Computed properties of Lu3ScAu4Sn4 (P-43m)

Lu3ScAu4Sn4 was derived from ScAuSn (F-43m) by replacing 75% of the Sc by Lu in an ordered pattern.

Our DFT code relaxed the cell in PBE, with our DFT code's soft PAW datasets, plane waves to 420 eV, Gaussian smearing of 0.02 eV. That geometry also served for the hybrid HSE06 (VASP). A copy was also relaxed with the machine-learned potential PET-OMAD-S and r2SCAN+rVV10 (our DFT code).

Computing times, on virtual CPUs of a shared Intel Xeon (Granite Rapids) server
Method | k-points | One run
PBE (our DFT code) | 4×4×4 | 88 s on 1 CPU
r2SCAN+rVV10 (our DFT code) | 4×4×4 | 77 s on 1 CPU
HSE06 (VASP) | 2×2×2 | not given
PET-OMAD-S | n/a | under 1 s on 1 CPU
One run is the wall time to compute the 12-atom cell from scratch, at fixed geometry with those k-points, plus any analysis of its bands, orbitals and charges, which differs between methods.

Property | PBE | HSE06 | PET-OMAD-S | r2SCAN+rVV10
Band gap (eV) | 0.07 | 0.18 | n/a | 0.15
Formation energy (eV/atom) | −0.780 | n/a | −0.813 | −0.889
Volume per atom (Å³) | 24.22 | n/a | 23.26 | 23.31
Bulk modulus (GPa) | 86 | n/a | 90 | 101
Shear modulus (GPa) | 42 | n/a | 40 | 51
Debye temperature from elasticity (K) | 229 | n/a | 224 | 251

The PBE gap is so narrow that the bands may be crossed or inverted.

At 0 K, PBE finds no imaginary vibration at the zone centre.

data_Lu3ScAu4Sn4
_symmetry_space_group_name_H-M 'P-43m'
_symmetry_Int_Tables_number 215
_cell_length_a 6.624
_cell_length_b 6.624
_cell_length_c 6.624
_cell_angle_alpha 90
_cell_angle_beta 90
_cell_angle_gamma 90
loop_
_atom_site_label
_atom_site_fract_x
_atom_site_fract_y
_atom_site_fract_z
Lu1 0 0.5 0.5
Sc1 0 0 0
Sn1 0 0 0.5
Sn2 0.5 0.5 0.5
Au1 0.2462 0.2462 0.7538